Relaxed structures: Au6CuIn2

Films of Au6CuIn2 were cut with (001), (100) or (110) faces. Each has the bulk's composition, and bare surfaces. The in-plane lattice was held at the bulk's, and all atoms relaxed.

The (001) surface of Au6CuIn2 (P42/mnm), 8.0 Å film, relaxed in r2SCAN:
36
Lattice="8.8839 0 0 0 8.8839 0 0 0 18.9777" pbc="T T F"
In 1.668 1.668 5.93
In 7.216 7.216 5.93
Au 4.388 1.364 6.527
Au 1.364 4.388 6.527
Au 7.52 4.496 6.527
Au 4.496 7.52 6.527
Au 7.873 1.011 6.649
Au 1.011 7.873 6.649
Cu 4.442 4.442 6.805
In 6.116 2.767 8.17
In 2.767 6.116 8.17
Au 2.991 2.991 8.361
Au 5.893 5.893 8.361
Au 2.755 0.118 8.621
Au 0.118 2.755 8.621
Au 8.766 6.129 8.621
Au 6.129 8.766 8.621
Cu 0 0 8.923
Cu 4.442 4.442 10.055
Au 4.56 1.687 10.356
Au 7.197 4.324 10.356
Au 1.687 4.56 10.356
Au 4.324 7.197 10.356
Au 7.433 1.451 10.616
Au 1.451 7.433 10.616
In 1.674 1.674 10.807
In 7.209 7.209 10.807
Cu 0 0 12.173
Au 3.431 3.431 12.329
Au 5.453 5.453 12.329
Au 5.806 0.054 12.45
Au 8.83 3.078 12.45
Au 0.054 5.806 12.45
Au 3.078 8.83 12.45
In 6.11 2.774 13.048
In 2.774 6.11 13.048

The (100) surface of Au6CuIn2 (P42/mnm), 8.8 Å film, relaxed in r2SCAN:
18
Lattice="8.8839 0 0 0 4.024 0 0 0 20.4182" pbc="T T F"
In 2.52 0 6.268
Au 5.216 0 6.547
Au 6.992 2.012 7.028
Au 8.814 0 7.227
Cu 4.255 2.012 7.778
Au 1.609 2.012 8.145
In 6.666 0 9.145
Au 3.333 0 9.324
Au 0.574 0 10.094
Au 5.016 2.012 10.324
Au 7.775 2.012 11.095
In 2.224 2.012 11.273
Au 6.051 0 12.274
Cu 8.696 0 12.64
Au 4.372 2.012 13.191
Au 2.55 0 13.39
Au 0.774 2.012 13.871
In 6.962 2.012 14.15

The (100) surface of Au6CuIn2 (P42/mnm), 8.8 Å film, relaxed in PBEsol:
18
Lattice="8.8136 0 0 0 3.985 0 0 0 20.4182" pbc="T T F"
In 2.53 0 6.37
Au 5.213 0 6.543
Au 6.959 1.992 7.051
Au 8.755 0 7.261
Cu 4.222 1.992 7.773
Au 1.572 1.992 8.224
In 6.581 0 9.141
Au 3.293 0 9.333
Au 0.535 0 10.096
Au 4.941 1.992 10.322
Au 7.7 1.992 11.085
In 2.174 1.992 11.277
Au 5.979 0 12.194
Cu 8.629 0 12.646
Au 4.348 1.992 13.157
Au 2.552 0 13.367
Au 0.806 1.992 13.875
In 6.937 1.992 14.048

The (110) surface of Au6CuIn2 (P42/mnm), 12.5 Å film, relaxed in r2SCAN:
36
Lattice="4.024 0 0 0 12.5637 0 0 0 23.4909" pbc="T T F"
In 2.012 6.282 6.206
Au 2.012 2.057 6.617
Au 0 4.327 6.594
Au 0 8.236 6.594
Au 2.012 10.507 6.617
Au 0 0 6.719
Cu 2.012 0 8.473
In 0 2.273 8.541
In 0 10.291 8.541
Au 2.012 4.555 8.648
Au 2.012 8.009 8.648
Cu 0 6.282 8.817
Au 0 0 10.284
Au 2.012 2.063 10.557
Au 2.012 10.501 10.557
Au 0 4.207 10.747
Au 0 8.357 10.747
In 2.012 6.282 10.927
In 2.012 0 12.564
Au 0 2.075 12.744
Au 0 10.489 12.744
Au 2.012 4.219 12.934
Au 2.012 8.344 12.934
Au 0 6.282 13.207
Cu 0 0 14.674
Au 2.012 1.727 14.843
Au 2.012 10.837 14.843
In 0 4.009 14.95
Cu 2.012 6.282 15.018
In 0 8.555 14.95
Au 0 6.282 16.772
Au 0 1.954 16.897
Au 2.012 4.225 16.874
Au 2.012 8.338 16.874
Au 0 10.609 16.897
In 2.012 0 17.285

The (110) surface of Au6CuIn2 (P42/mnm), 12.5 Å film, relaxed in PBEsol:
36
Lattice="3.985 0 0 0 12.4643 0 0 0 23.4909" pbc="T T F"
In 1.992 6.232 6.301
Au 0 4.257 6.644
Au 0 8.208 6.644
Au 1.992 2.05 6.66
Au 1.992 10.414 6.66
Au 0 0 6.76
Cu 1.992 0 8.544
In 0 2.206 8.592
In 0 10.258 8.592
Au 1.992 4.461 8.673
Cu 0 6.232 8.75
Au 1.992 8.003 8.673
Au 0 0 10.397
Au 1.992 2.048 10.611
Au 1.992 10.417 10.611
Au 0 4.166 10.733
Au 0 8.298 10.733
In 1.992 6.232 10.871
In 1.992 0 12.62
Au 0 2.066 12.758
Au 0 10.398 12.758
Au 1.992 4.184 12.88
Au 1.992 8.28 12.88
Au 0 6.232 13.094
Cu 0 0 14.741
Au 1.992 1.771 14.818
Au 1.992 10.693 14.818
In 0 4.026 14.899
Cu 1.992 6.232 14.947
In 0 8.438 14.899
Au 0 6.232 16.731
Au 0 1.975 16.847
Au 1.992 4.182 16.83
Au 1.992 8.283 16.83
Au 0 10.489 16.847
In 1.992 0 17.19
